Ba3Bi2P4 (C2/c)

This crystal was modelled from Ba3In2P4 (C2/c) by replacing In by Bi.

r2SCAN: meta-GGA DFT (VASP), gave the structure
HSE06: hybrid DFT (VASP), at the r2SCAN geometry
PBEsol: plane-wave DFT (VASP), relaxed for itself

Computing times, on virtual CPUs of a shared Intel Xeon server
Method | k-points | One run
r2SCAN (VASP) | 4×4×5 | not given
r2SCAN (GPAW) | 4×4×5 | 39 min on 8 CPUs
PBEsol (VASP) | 4×4×5 | not given
B1WC (VASP) | 2×2×3 | not given
HSE06 (VASP) | 2×2×3 | not given
One run is the wall time to compute the 18-atom cell from scratch, at fixed geometry with those k-points, plus any analysis of its bands, orbitals and charges, which differs between methods.

A machine-learned potential finds that this structure, once disturbed, distorts and gains at least 19 meV per atom. Spin-orbit coupling is left out of the properties listed below, though the crystal holds Bi. The formation energy's elemental references include orthorhombic P.

Property | r2SCAN | HSE06 | PBEsol
Band gap (eV) | 0.62 | 0.87 | 0.39
Formation energy (eV/atom) | −0.751 | n/a | −0.621
Volume per atom (Å³) | 32.90 | n/a | 31.32
Harmonic-mean electron mass (m_e) | 0.571 | n/a | 0.565

In r2SCAN the gap is indirect; the valence edge is mainly P p. HLE16 in the program VASP disagrees on the band gap, giving 1.12 eV.

At 0 K, the machine-learned potential SevenNet-0 finds no imaginary vibration in a supercell of 36 atoms.

The crystal is monoclinic (C2/c). Its primitive cell in extended XYZ format, in Å:
18
Lattice="7.0359 -6.2179 0.0562 7.0359 6.2179 0.0562 0.0202 0 6.7678" pbc="T T T"
P 8.585 -1.696 0.385
P 5.506 1.696 6.495
P 5.496 -1.696 3.112
P 8.596 1.696 3.769
P 2.226 1.193 3.858
P 11.865 -1.193 3.023
P 11.876 1.193 6.406
P 2.216 -1.193 0.474
Bi 2.914 1.412 6.416
Bi 11.178 -1.412 0.465
Bi 11.188 1.412 3.849
Bi 2.904 -1.412 3.032
Ba 7.041 -4.81 1.748
Ba 7.051 4.81 5.132
Ba 8.726 -1.582 3.677
Ba 5.366 1.582 3.204
Ba 5.376 -1.582 6.588
Ba 8.716 1.582 0.293